Monoclinic Sr3MoSe6 from first principles

This crystal was built from Sr3MoO6 (C2/m) by replacing O by Se.

How was it computed?
Structure relaxed by r2SCAN in the program VASP. Relaxed separately: PBEsol (VASP) and the machine-learned potential PET-MAD-S 1.6.

Computing times, on virtual CPUs of a shared Intel Xeon server
Method | k-points | One run
r2SCAN (VASP) | 6×6×6 | not given
r2SCAN (GPAW) | 6×6×6 | 33 min on 8 CPUs
PBEsol (VASP) | 6×6×6 | not given
revTPSS (VASP) | 6×6×6 | not given
OFR2 (VASP) | 6×6×6 | not given
HSE06 (VASP) | 3×3×3 | not given
HSEsol (VASP) | 3×3×3 | not given
PET-MAD-S 1.6 | n/a | under 1 s on 1 CPU
PBEsol+DMFT (w2dynamics) | 6×6×6 | not given
One run is the wall time to compute the 10-atom cell from scratch, at fixed geometry with those k-points, plus any analysis of its bands, orbitals and charges, which differs between methods. DMFT's k-points and times are for primitive cells, which can have fewer atoms, and one run covers its bands and all the iterations of its loop.

An atom moved by 1.1 Å as the cell relaxed, so its bonds may not be those that it was built with. The cell's proportions changed by 47% as it relaxed. The density of states is a broadened average over interpolated bands, and can be 20% or more from the value at the Fermi level itself. A review of the runs doubts the band gap and density of states from r2SCAN (VASP), HSE06 (VASP), HSEsol (VASP), revTPSS (VASP), OFR2 (VASP) and PBEsol (VASP), as a missing or small moment may come from starting with too little spin, or none.

Where are the atoms?
data_Sr3MoSe6
_symmetry_space_group_name_H-M 'C2/m'
_symmetry_Int_Tables_number 12
_cell_length_a 13.749
_cell_length_b 6.296
_cell_length_c 8.713
_cell_angle_alpha 90
_cell_angle_beta 128.31
_cell_angle_gamma 90
loop_
_atom_site_label
_atom_site_fract_x
_atom_site_fract_y
_atom_site_fract_z
Se1 0.2696 0 0.1749
Se2 0.058 0.2423 0.3497
Sr1 0 0 0
Sr2 0.1873 0 0.7512
Mo1 0 0.5 0.5

What does the calculation predict?
Method | Formation energy (eV/atom) | Volume per atom (Å³) | Bulk modulus (GPa) | Density of states at E_F (states/eV per atom)
r2SCAN | −1.291 | 29.59 | n/a | 0.57
PBEsol | −1.118 | 28.37 | n/a | 0.54
PET-MAD-S 1.6 | n/a | 29.84 | 34 | n/a

It has no band gap in r2SCAN, and the states at the Fermi level are mainly Mo d and Se p. Local-orbital LDA in the program SIESTA has no result, as it relaxes the crystal to another structure. Dynamical mean-field theory (PBEsol+DMFT in w2dynamics; U = 3.2 eV and J = 0.53 eV on Mo d; a static U of 3 eV on Se p) describes the paramagnet at 600 K. Such results depend on U and J, and some true Mott insulators stay metals. The paramagnet is a bad metal, in which d electrons of Mo scatter too strongly to form quasiparticles, so it has no mass enhancement. It has unscreened d moments of up to 1.5 μB.

What is known of its stability?
At 0 K, PET-MAD-S 1.6 finds it unstable, with imaginary vibration at the zone centre (down to 37i cm⁻¹).